Relaxed structures: MgZnSn2O6

In MgZnSn2O6, a fraction x of the Sn atoms was replaced by Si. Every composition used one cell of 10 atoms with 2 of these sites, and the atoms and the lattice relaxed.

MgZnSnSiO6 (R3), relaxed in PBE (VASP):
{"group": "R3", "cell": {"a": 5.125, "c": 13.966}, "sites": [["Mg", "3a", 0, 0, 0.6384], ["O", "9b", 0.0042, 0.7222, 0.7545], ["O", "9b", 0.0219, 0.3112, 0.9073], ["Si", "3a", 0, 0, 0.8442], ["Sn", "3a", 0, 0, 0.1545], ["Zn", "3a", 0, 0, 0.3774]]}
